Crystal record: In5AlGa2Te8 (C2)

In5AlGa2Te8 was built from In5Ga3Te8 (C2; itself made from InTe by substitution) by replacing 33.3% of the Ga by Al in an ordered pattern.

Method
Structure relaxed by r2SCAN in the program VASP. Relaxed separately: PBEsol (VASP), the machine-learned potential PET-OMat-S and LDA (GPAW).

Computing times, on virtual CPUs of a shared Intel Xeon server
Method | k-points | One run
r2SCAN (VASP) | 4×4×2 | not given
r2SCAN (GPAW) | 4×4×2 | 12 min on 8 CPUs
PBEsol (VASP) | 4×4×2 | not given
LDA (GPAW) | 4×4×2 | 3.5 min on 4 CPUs
SCAN (GPAW) | 4×4×2 | 12 min on 8 CPUs
r2SCAN0 (VASP) | 2×2×1 | not given
PET-OMat-S | n/a | under 1 s on 1 CPU
One run is the wall time to compute the 16-atom cell from scratch, at fixed geometry with those k-points, plus any analysis of its bands, orbitals and charges, which differs between methods.

An atom moved by 0.8 Å as the cell relaxed, so its bonds may not be those that it was built with. A machine-learned potential finds that this structure, once disturbed, distorts and gains at least 20 meV per atom. Spin-orbit coupling is left out of the properties listed below, though the crystal holds Te.

Properties
Property | Method and value
Band gap (eV) | r2SCAN gives 0.04, PBEsol gives 0.00, LDA gives 0.00
Formation energy (eV/atom) | r2SCAN gives −0.328, PBEsol gives −0.219, PET-OMat-S gives −0.262, LDA gives −0.220
Volume per atom (Å³) | r2SCAN gives 31.78, PBEsol gives 29.39, PET-OMat-S gives 32.04, LDA gives 28.27
Bulk modulus (GPa) | PET-OMat-S gives 19

Stability
At 0 K, PET-OMat-S finds a vibration that is very soft or unstable.

Structure
The crystal is monoclinic, C2 (No. 5), with a = 11.999 Å, b = 7.040 Å, c = 12.040 Å, β = 90.1°. Its sites are Al 2a (0, 0.626, 0); Ga 4c (0.2490, 0.257, 0.2425); In 2a (0, 0.046, 0), 4c (0.2506, 0.758, 0.2485), 2b (0, 0.398, 1/2), 2b (0, 0.840, 1/2); Te 4c (0.2351, 0.028, 0.4200), 4c (0.4229, 0.488, 0.2609), 4c (0.0741, 0.492, 0.2253), 4c (0.2704, 0.021, 0.0716). Ga has 4 Te at 2.65 to 2.68 Å.